Relaxed structures: TaRh3

In TaRh3, one Ta atom in 8 was replaced by Ag, Cd or Sn. All runs used one cell of 32 atoms, in which the atoms and the lattice relaxed.

Ag substituting for Ta in TaRh3 (Pm-3m), 1 in 8, relaxed in r2SCAN:
{"group": "Pm-3m", "cell": {"a": 7.733}, "sites": [["Ag", "1a", 0, 0, 0], ["Rh", "12i", 0, 0.2533, 0.2533], ["Rh", "12j", 0.2506, 0.2506, 0.5], ["Ta", "1b", 0.5, 0.5, 0.5], ["Ta", "3c", 0, 0.5, 0.5], ["Ta", "3d", 0, 0, 0.5]]}

Ag substituting for Ta in TaRh3 (Pm-3m), 1 in 8, relaxed in PBEsol:
{"group": "Pm-3m", "cell": {"a": 7.695}, "sites": [["Ag", "1a", 0, 0, 0], ["Rh", "12i", 0, 0.2527, 0.2527], ["Rh", "12j", 0.2504, 0.2504, 0.5], ["Ta", "1b", 0.5, 0.5, 0.5], ["Ta", "3c", 0, 0.5, 0.5], ["Ta", "3d", 0, 0, 0.5]]}

Ag substituting for Ta in TaRh3 (Pm-3m), 1 in 8, relaxed in r2SCAN+SOC:
{"group": "Pm-3m", "cell": {"a": 7.733}, "sites": [["Ag", "1a", 0, 0, 0], ["Rh", "12i", 0, 0.2533, 0.2533], ["Rh", "12j", 0.2506, 0.2506, 0.5], ["Ta", "1b", 0.5, 0.5, 0.5], ["Ta", "3c", 0, 0.5, 0.5], ["Ta", "3d", 0, 0, 0.5]]}

Ag substituting for Ta in TaRh3 (Pm-3m), 1 in 8, relaxed in HSE06:
{"group": "Pm-3m", "cell": {"a": 7.703}, "sites": [["Ag", "1a", 0, 0, 0], ["Rh", "12i", 0, 0.2537, 0.2537], ["Rh", "12j", 0.2506, 0.2506, 0.5], ["Ta", "1b", 0.5, 0.5, 0.5], ["Ta", "3c", 0, 0.5, 0.5], ["Ta", "3d", 0, 0, 0.5]]}

Cd substituting for Ta in TaRh3 (Pm-3m), 1 in 8, relaxed in r2SCAN:
{"group": "Pm-3m", "cell": {"a": 7.741}, "sites": [["Cd", "1a", 0, 0, 0], ["Rh", "12i", 0, 0.2542, 0.2542], ["Rh", "12j", 0.2507, 0.2507, 0.5], ["Ta", "1b", 0.5, 0.5, 0.5], ["Ta", "3c", 0, 0.5, 0.5], ["Ta", "3d", 0, 0, 0.5]]}

Cd substituting for Ta in TaRh3 (Pm-3m), 1 in 8, relaxed in PBEsol:
{"group": "Pm-3m", "cell": {"a": 7.704}, "sites": [["Cd", "1a", 0, 0, 0], ["Rh", "12i", 0, 0.2539, 0.2539], ["Rh", "12j", 0.2506, 0.2506, 0.5], ["Ta", "1b", 0.5, 0.5, 0.5], ["Ta", "3c", 0, 0.5, 0.5], ["Ta", "3d", 0, 0, 0.5]]}

Cd substituting for Ta in TaRh3 (Pm-3m), 1 in 8, relaxed in r2SCAN+SOC:
{"group": "Pm-3m", "cell": {"a": 7.741}, "sites": [["Cd", "1a", 0, 0, 0], ["Rh", "12i", 0, 0.2542, 0.2542], ["Rh", "12j", 0.2507, 0.2507, 0.5], ["Ta", "1b", 0.5, 0.5, 0.5], ["Ta", "3c", 0, 0.5, 0.5], ["Ta", "3d", 0, 0, 0.5]]}

Cd substituting for Ta in TaRh3 (Pm-3m), 1 in 8, relaxed in HSE06:
{"group": "Pm-3m", "cell": {"a": 7.71}, "sites": [["Cd", "1a", 0, 0, 0], ["Rh", "12i", 0, 0.2545, 0.2545], ["Rh", "12j", 0.2506, 0.2506, 0.5], ["Ta", "1b", 0.5, 0.5, 0.5], ["Ta", "3c", 0, 0.5, 0.5], ["Ta", "3d", 0, 0, 0.5]]}

Sn substituting for Ta in TaRh3 (Pm-3m), 1 in 8, relaxed in r2SCAN:
{"group": "Pm-3m", "cell": {"a": 7.742}, "sites": [["Rh", "12i", 0, 0.2536, 0.2536], ["Rh", "12j", 0.2504, 0.2504, 0.5], ["Sn", "1a", 0, 0, 0], ["Ta", "1b", 0.5, 0.5, 0.5], ["Ta", "3c", 0, 0.5, 0.5], ["Ta", "3d", 0, 0, 0.5]]}

Sn substituting for Ta in TaRh3 (Pm-3m), 1 in 8, relaxed in PBEsol:
{"group": "Pm-3m", "cell": {"a": 7.706}, "sites": [["Rh", "12i", 0, 0.2535, 0.2535], ["Rh", "12j", 0.2504, 0.2504, 0.5], ["Sn", "1a", 0, 0, 0], ["Ta", "1b", 0.5, 0.5, 0.5], ["Ta", "3c", 0, 0.5, 0.5], ["Ta", "3d", 0, 0, 0.5]]}

Sn substituting for Ta in TaRh3 (Pm-3m), 1 in 8, relaxed in r2SCAN+SOC:
{"group": "Pm-3m", "cell": {"a": 7.742}, "sites": [["Rh", "12i", 0, 0.2536, 0.2536], ["Rh", "12j", 0.2504, 0.2504, 0.5], ["Sn", "1a", 0, 0, 0], ["Ta", "1b", 0.5, 0.5, 0.5], ["Ta", "3c", 0, 0.5, 0.5], ["Ta", "3d", 0, 0, 0.5]]}

Sn substituting for Ta in TaRh3 (Pm-3m), 1 in 8, relaxed in HSE06:
{"group": "Pm-3m", "cell": {"a": 7.709}, "sites": [["Rh", "12i", 0, 0.2535, 0.2535], ["Rh", "12j", 0.2503, 0.2503, 0.5], ["Sn", "1a", 0, 0, 0], ["Ta", "1b", 0.5, 0.5, 0.5], ["Ta", "3c", 0, 0.5, 0.5], ["Ta", "3d", 0, 0, 0.5]]}
